Relaxed structures: KTl

One point defect at a time was put into KTl: K vacancy (next to 4 K and 6 Tl); O interstitial. The perfect cell has 24 atoms. Its lattice was held, and the atoms relaxed.

KTl (Cmce), relaxed in r2SCAN+D4:
{"group": "Cmce", "cell": {"a": 15.513, "b": 15.223, "c": 8.001}, "sites": [["K", "8d", 0.1798, 0, 0], ["K", "8e", 0.25, 0.2216, 0.75], ["K", "8f", 0, 0.2004, 0.0725], ["Tl", "8f", 0, 0.0401, 0.7189], ["Tl", "16g", 0.1138, 0.1065, 0.4308]]}

A neutral K vacancy (next to 4 K and 6 Tl) in KTl (Cmce), 24-atom cell, spin-polarized, relaxed in r2SCAN:
23
Lattice="0 0 -8.0391 -7.7937 -7.6466 0 -7.7937 7.6466 0" pbc="T T T"
Tl -5.979 -1.647 -7.49
Tl -9.52 -1.561 -7.43
K -7.784 4.624 -7.447
Tl -7.714 0.645 -6.282
K -11.895 2.946 -6.291
Tl -7.802 -7.037 -5.869
K -3.885 3.448 -5.938
K -7.762 -3.068 -4.595
Tl -13.854 -1.557 -4.556
Tl -1.755 -1.605 -4.574
K -10.57 0 -4.02
K -4.959 0 -4.02
Tl -13.854 1.557 -3.483
Tl -1.755 1.605 -3.465
K -7.762 3.068 -3.444
Tl -7.802 7.037 -2.17
K -3.885 -3.448 -2.101
Tl -7.714 -0.645 -1.757
K -11.895 -2.946 -1.748
K -7.784 -4.624 -0.592
Tl -9.52 1.561 -0.609
Tl -5.979 1.647 -0.549
K -2.838 0 0

A neutral K vacancy (next to 4 K and 6 Tl) in KTl (Cmce), 24-atom cell, spin-polarized, relaxed in PBEsol:
23
Lattice="0 0 -7.9518 -7.7466 -7.5996 0 -7.7466 7.5996 0" pbc="T T T"
Tl -9.482 -1.55 -7.367
Tl -5.948 -1.626 -7.413
K -7.748 4.576 -7.357
Tl -7.682 0.629 -6.183
K -11.823 2.983 -6.205
K -3.857 3.434 -5.87
Tl -7.712 -6.999 -5.836
K -7.722 -3.056 -4.557
Tl -13.764 -1.564 -4.513
Tl -1.737 -1.58 -4.509
K -10.531 0 -3.976
K -4.919 0 -3.976
Tl -13.764 1.564 -3.439
Tl -1.737 1.58 -3.443
K -7.722 3.056 -3.394
K -3.857 -3.434 -2.082
Tl -7.712 6.999 -2.115
Tl -7.682 -0.629 -1.769
K -11.823 -2.983 -1.746
K -7.748 -4.576 -0.595
Tl -9.482 1.55 -0.585
Tl -5.948 1.626 -0.538
K -2.813 0 0

A neutral K vacancy (next to 4 K and 6 Tl) in KTl (Cmce), 24-atom cell, spin-polarized, relaxed in r2SCAN+D4:
23
Lattice="0 0 -8.0009 -7.7567 -7.6113 0 -7.7567 7.6113 0" pbc="T T T"
Tl -5.944 -1.64 -7.432
Tl -9.486 -1.547 -7.373
K -7.757 4.591 -7.414
Tl -7.675 0.663 -6.253
K -11.861 2.89 -6.272
K -3.863 3.412 -5.906
Tl -7.752 -6.986 -5.841
K -7.725 -3.061 -4.562
Tl -13.773 -1.552 -4.562
Tl -1.751 -1.598 -4.566
K -10.51 0 -4
K -4.938 0 -4
Tl -13.773 1.552 -3.439
Tl -1.751 1.598 -3.435
K -7.725 3.061 -3.439
Tl -7.752 6.986 -2.16
K -3.863 -3.412 -2.095
K -11.861 -2.89 -1.729
Tl -7.675 -0.663 -1.748
K -7.757 -4.591 -0.587
Tl -9.486 1.547 -0.627
Tl -5.944 1.64 -0.569
K -2.814 0 0

A neutral O interstitial in KTl (Cmce), 24-atom cell, relaxed in r2SCAN:
25
Lattice="0 0 -8.0391 -7.7937 -7.6466 0 -7.7937 7.6466 0" pbc="T T T"
K -2.831 -0.171 -7.844
Tl -6.025 -1.724 -7.464
Tl -9.589 -1.631 -7.453
K -7.251 4.253 -6.698
Tl -7.756 0.5 -6.216
K -11.61 3.439 -5.996
K -3.744 3.356 -6.018
Tl -7.746 -7.221 -5.852
K -7.693 -2.927 -4.53
O -5.509 4.135 -4.45
Tl -1.837 -1.55 -4.425
Tl -13.78 -1.392 -4.193
K -10.46 0.161 -3.911
K -4.986 0.339 -3.91
Tl -9.292 -5.967 -3.52
Tl -6.049 -5.924 -3.393
K -7.571 3.23 -3.2
K -11.775 -3.585 -2.293
Tl -7.934 7.024 -2.024
K -3.796 -3.361 -1.937
Tl -7.811 -0.632 -1.685
K -7.863 -4.599 -0.472
Tl -5.934 1.479 -0.466
Tl -9.42 1.715 -0.434
K -12.684 0 -0.095

A neutral O interstitial in KTl (Cmce), 24-atom cell, relaxed in PBEsol:
25
Lattice="0 0 -7.9518 -7.7466 -7.5996 0 -7.7466 7.5996 0" pbc="T T T"
K -2.83 -0.163 -7.752
Tl -5.988 -1.708 -7.361
Tl -9.526 -1.612 -7.352
K -7.222 4.264 -6.685
Tl -7.703 0.516 -6.125
K -3.727 3.346 -5.962
K -11.538 3.433 -5.92
Tl -7.7 -7.139 -5.815
K -7.653 -2.936 -4.475
Tl -1.798 -1.544 -4.367
O -5.475 4.123 -4.414
Tl -13.741 -1.374 -4.153
K -10.42 0.145 -3.869
K -4.932 0.26 -3.867
Tl -9.248 -5.947 -3.47
Tl -13.746 1.693 -3.346
K -7.521 3.184 -3.207
K -11.716 -3.567 -2.274
K -3.769 -3.365 -1.914
Tl -7.875 6.991 -1.939
Tl -7.76 -0.634 -1.678
K -7.809 -4.554 -0.476
Tl -5.897 1.474 -0.47
Tl -9.358 1.708 -0.439
K -12.586 0.023 -0.077

A neutral O interstitial in KTl (Cmce), 24-atom cell, relaxed in r2SCAN+D4:
25
Lattice="0 0 -8.0009 -7.7567 -7.6113 0 -7.7567 7.6113 0" pbc="T T T"
K -2.817 -0.179 -7.807
Tl -5.997 -1.716 -7.414
Tl -9.547 -1.627 -7.422
K -7.221 4.241 -6.686
Tl -7.731 0.509 -6.18
K -3.713 3.333 -5.997
K -11.558 3.409 -5.968
Tl -7.702 -7.187 -5.833
K -7.653 -2.911 -4.498
Tl -1.837 -1.543 -4.409
O -5.477 4.094 -4.429
Tl -13.71 -1.396 -4.176
K -10.417 0.16 -3.886
K -4.965 0.385 -3.901
Tl -9.248 -5.944 -3.497
Tl -6.015 -5.898 -3.368
K -7.549 3.21 -3.193
K -11.709 -3.563 -2.271
Tl -7.892 6.973 -2.002
K -3.791 -3.326 -1.931
Tl -7.766 -0.63 -1.686
K -7.822 -4.584 -0.461
Tl -5.898 1.476 -0.46
Tl -9.382 1.713 -0.443
K -12.621 0 -0.094
